Trigonal Ni5CuIn9 from first principles

Ni5CuIn9 was derived from Ni5AgIn9 (P31m; itself made from Ni2In3 by substitution) by replacing Ag by Cu.

r2SCAN: meta-GGA DFT, gave the structure
HSE06: hybrid DFT, relaxed for itself
PBEsol: plane-wave DFT, relaxed for itself
PET-OMat-S: machine-learned potential, relaxed for itself

Computing times, on virtual CPUs of a shared AMD EPYC server
Method | k-points | One run
r2SCAN | 5×5×6 | 3 min on 1 CPU
PBEsol | 5×5×6 | 1.7 min on 1 CPU
r2SCAN+rVV10 | 5×5×6 | 78 s on 2 CPUs
HSE06 | 5×5×6 | 4.1 min on 12 CPUs
HSE12s | 5×5×6 | 2.4 min on 16 CPUs
PET-OMat-S | n/a | under 1 s on 1 CPU
One run is the wall time to compute the 15-atom cell from scratch, at fixed geometry with those k-points, plus any analysis of its bands, orbitals and charges, which differs between methods.

The properties listed below are for a state with no moment on Ni. HSE06 tends to make a metal's bands too wide and its moments too large, so a GGA is often nearer to measurement. The density of states is a broadened average over interpolated bands, and can be 20% or more from the value at the Fermi level itself.

Trigonal, P31m (No. 157), with a = 7.610 Å, c = 5.319 Å
Ni 3c (0, 0.6731, 0.140), 2b (1/3, 2/3, 0.855)
Cu 1a (0, 0, 0.861)
In 3c (0, 0.6609, 0.644), 2b (1/3, 2/3, 0.350), 3c (0, 0.3385, 0.006), 1a (0, 0, 0.358)

Property | r2SCAN | HSE06 | PBEsol | PET-OMat-S
Formation energy (eV/atom) | −0.194 | −0.234 | −0.174 | −0.140
Volume per atom (Å³) | 17.79 | 17.84 | 17.50 | 18.40
Bulk modulus (GPa) | n/a | n/a | 107 | 87
Density of states within 0.4 eV of E_F (states/eV per atom) | 0.29 | 0.23 | 0.30 | n/a
Shear modulus (GPa) | n/a | n/a | 53 | 43
Debye temperature from elasticity (K) | n/a | n/a | 315 | 284
Highest phonon at Γ (cm⁻¹) | n/a | n/a | 220 | 213

It has no band gap in r2SCAN, and the states at the Fermi level are mainly Ni d and In p. It has none in HSE06 or HSE12s either.

At 0 K, PBEsol finds no imaginary vibration at the zone centre.